Relaxed structures: Sn4SSe7

In Sn4SSe7, every Sn atom was replaced by Ge or Zr. Each began in the structure of Sn4SSe7, and the atoms and the lattice relaxed within its symmetry.

Sn4SSe7 (Pm), relaxed in PBE+D3(BJ) (VASP):
{"group": "Pm", "cell": {"a": 6.613, "b": 3.82, "c": 11.964, "beta": 90.04}, "sites": [["S", "1a", 0.8328, 0, 0.1238], ["Se", "1a", 0.1641, 0, 0.3651], ["Se", "1a", 0.1668, 0, 0.8705], ["Se", "1a", 0.8319, 0, 0.6329], ["Se", "1b", 0.3338, 0.5, 0.1376], ["Se", "1b", 0.335, 0.5, 0.6319], ["Se", "1b", 0.6667, 0.5, 0.8698], ["Se", "1b", 0.6688, 0.5, 0.3641], ["Sn", "1a", 0.5001, 0, 0.497], ["Sn", "1a", 0.5024, 0, 0.0035], ["Sn", "1b", 0.9979, 0.5, 0.0039], ["Sn", "1b", 0.9998, 0.5, 0.4998]]}

Sn4SSe7 (Pm), relaxed in rev-vdW-DF2 (CP2K):
{"group": "Pm", "cell": {"a": 6.761, "b": 3.906, "c": 12.043, "beta": 90.05}, "sites": [["S", "1a", 0.8327, 0, 0.1259], ["Se", "1a", 0.1638, 0, 0.3639], ["Se", "1a", 0.1666, 0, 0.8711], ["Se", "1a", 0.8317, 0, 0.6321], ["Se", "1b", 0.3339, 0.5, 0.1389], ["Se", "1b", 0.3352, 0.5, 0.631], ["Se", "1b", 0.6668, 0.5, 0.8707], ["Se", "1b", 0.669, 0.5, 0.3627], ["Sn", "1a", 0.5001, 0, 0.4956], ["Sn", "1a", 0.5023, 0, 0.0044], ["Sn", "1b", 0.9981, 0.5, 0.0047], ["Sn", "1b", 0.9998, 0.5, 0.499]]}

Ge4SSe7 (Pm), relaxed in PBE+D3(BJ) (VASP):
{"group": "Pm", "cell": {"a": 6.204, "b": 3.579, "c": 11.814, "beta": 90.16}, "sites": [["Ge", "1a", 0.5003, 0, 0.4967], ["Ge", "1a", 0.5038, 0, 0.0037], ["Ge", "1b", 0.9968, 0.5, 0.004], ["Ge", "1b", 0.9996, 0.5, 0.4997], ["S", "1a", 0.832, 0, 0.1192], ["Se", "1a", 0.1639, 0, 0.3699], ["Se", "1a", 0.1661, 0, 0.8761], ["Se", "1a", 0.8318, 0, 0.6275], ["Se", "1b", 0.3348, 0.5, 0.6265], ["Se", "1b", 0.3349, 0.5, 0.1325], ["Se", "1b", 0.6669, 0.5, 0.875], ["Se", "1b", 0.6692, 0.5, 0.3691]]}

Ge4SSe7 (Pm), relaxed in rev-vdW-DF2 (CP2K):
{"group": "Pm", "cell": {"a": 6.314, "b": 3.646, "c": 11.981, "beta": 90.13}, "sites": [["Ge", "1a", 0.5002, 0, 0.4954], ["Ge", "1a", 0.5039, 0, 0.0048], ["Ge", "1b", 0.9969, 0.5, 0.0047], ["Ge", "1b", 0.9997, 0.5, 0.4989], ["S", "1a", 0.8319, 0, 0.1204], ["Se", "1a", 0.1636, 0, 0.3692], ["Se", "1a", 0.1662, 0, 0.8771], ["Se", "1a", 0.8317, 0, 0.6264], ["Se", "1b", 0.3346, 0.5, 0.1333], ["Se", "1b", 0.335, 0.5, 0.6253], ["Se", "1b", 0.667, 0.5, 0.8764], ["Se", "1b", 0.6694, 0.5, 0.3682]]}

Zr4SSe7 (Pm), relaxed in r2SCAN+D3(BJ) (VASP):
{"group": "Pm", "cell": {"a": 6.529, "b": 3.771, "c": 12.283, "beta": 90.03}, "sites": [["S", "1a", 0.833, 0, 0.8837], ["Se", "1a", 0.1662, 0, 0.6285], ["Se", "1a", 0.1672, 0, 0.1246], ["Se", "1a", 0.833, 0, 0.3723], ["Se", "1b", 0.333, 0.5, 0.8692], ["Se", "1b", 0.3339, 0.5, 0.3728], ["Se", "1b", 0.6658, 0.5, 0.1262], ["Se", "1b", 0.6678, 0.5, 0.6292], ["Zr", "1a", 0.5004, 0, 0.5011], ["Zr", "1a", 0.5024, 0, 0.997], ["Zr", "1b", 0.0003, 0.5, 0.5002], ["Zr", "1b", 0.9971, 0.5, 0.9953]]}

Zr4SSe7 (Pm), relaxed in PBE+D3(BJ) (VASP):
{"group": "Pm", "cell": {"a": 6.447, "b": 3.725, "c": 12.015, "beta": 90.03}, "sites": [["S", "1a", 0.833, 0, 0.879], ["Se", "1a", 0.166, 0, 0.6338], ["Se", "1a", 0.1671, 0, 0.1301], ["Se", "1a", 0.8329, 0, 0.3667], ["Se", "1b", 0.3331, 0.5, 0.8639], ["Se", "1b", 0.3339, 0.5, 0.3673], ["Se", "1b", 0.6659, 0.5, 0.1317], ["Se", "1b", 0.6679, 0.5, 0.6346], ["Zr", "1a", 0.5004, 0, 0.5009], ["Zr", "1a", 0.5025, 0, 0.9971], ["Zr", "1b", 0.0002, 0.5, 0.5001], ["Zr", "1b", 0.997, 0.5, 0.995]]}

Zr4SSe7 (Pm), relaxed in rev-vdW-DF2 (CP2K):
{"group": "Pm", "cell": {"a": 6.521, "b": 3.768, "c": 12.338, "beta": 90.05}, "sites": [["S", "1a", 0.8329, 0, 0.8816], ["Se", "1a", 0.1659, 0, 0.6311], ["Se", "1a", 0.167, 0, 0.1264], ["Se", "1a", 0.8328, 0, 0.3704], ["Se", "1b", 0.3331, 0.5, 0.8665], ["Se", "1b", 0.3341, 0.5, 0.371], ["Se", "1b", 0.666, 0.5, 0.1278], ["Se", "1b", 0.6681, 0.5, 0.6319], ["Zr", "1a", 0.5004, 0, 0.5016], ["Zr", "1a", 0.5023, 0, 0.9966], ["Zr", "1b", 0.0003, 0.5, 0.5005], ["Zr", "1b", 0.997, 0.5, 0.9944]]}

Zr4SSe7 (Pm), held on the lattice of Sn4SSe7, relaxed in r2SCAN+D3(BJ) (VASP):
{"group": "Pm", "cell": {"a": 6.586, "b": 3.806, "c": 12.393, "beta": 90.03}, "sites": [["S", "1a", 0.8334, 0, 0.114], ["Se", "1a", 0.166, 0, 0.3736], ["Se", "1a", 0.1671, 0, 0.8775], ["Se", "1a", 0.8333, 0, 0.6256], ["Se", "1b", 0.3332, 0.5, 0.1287], ["Se", "1b", 0.3341, 0.5, 0.6252], ["Se", "1b", 0.6654, 0.5, 0.8759], ["Se", "1b", 0.6673, 0.5, 0.3731], ["Zr", "1a", 0.5004, 0, 0.499], ["Zr", "1a", 0.5025, 0, 0.0031], ["Zr", "1b", 0.0003, 0.5, 0.4998], ["Zr", "1b", 0.997, 0.5, 0.0046]]}

Zr4SSe7 (Pm), held on the lattice of Sn4SSe7, relaxed in PBE+D3(BJ) (VASP):
{"group": "Pm", "cell": {"a": 6.612, "b": 3.822, "c": 11.952, "beta": 90.07}, "sites": [["S", "1a", 0.8336, 0, 0.1177], ["Se", "1a", 0.1657, 0, 0.3691], ["Se", "1a", 0.1669, 0, 0.8728], ["Se", "1a", 0.8334, 0, 0.6305], ["Se", "1b", 0.3335, 0.5, 0.1332], ["Se", "1b", 0.3342, 0.5, 0.63], ["Se", "1b", 0.6653, 0.5, 0.871], ["Se", "1b", 0.6672, 0.5, 0.3684], ["Zr", "1a", 0.5004, 0, 0.4993], ["Zr", "1a", 0.5028, 0, 0.0031], ["Zr", "1b", 0.0001, 0.5, 0.4998], ["Zr", "1b", 0.9967, 0.5, 0.0052]]}

Zr4SSe7 (Pm), held on the lattice of Sn4SSe7, relaxed in rev-vdW-DF2 (CP2K):
{"group": "Pm", "cell": {"a": 6.758, "b": 3.907, "c": 12.04, "beta": 90.07}, "sites": [["S", "1a", 0.8335, 0, 0.1157], ["Se", "1a", 0.1655, 0, 0.371], ["Se", "1a", 0.1669, 0, 0.8757], ["Se", "1a", 0.8333, 0, 0.6277], ["Se", "1b", 0.3336, 0.5, 0.1312], ["Se", "1b", 0.3344, 0.5, 0.6271], ["Se", "1b", 0.6653, 0.5, 0.8739], ["Se", "1b", 0.6675, 0.5, 0.3701], ["Zr", "1a", 0.5004, 0, 0.4986], ["Zr", "1a", 0.5029, 0, 0.0035], ["Zr", "1b", 0.0001, 0.5, 0.4994], ["Zr", "1b", 0.9965, 0.5, 0.0058]]}
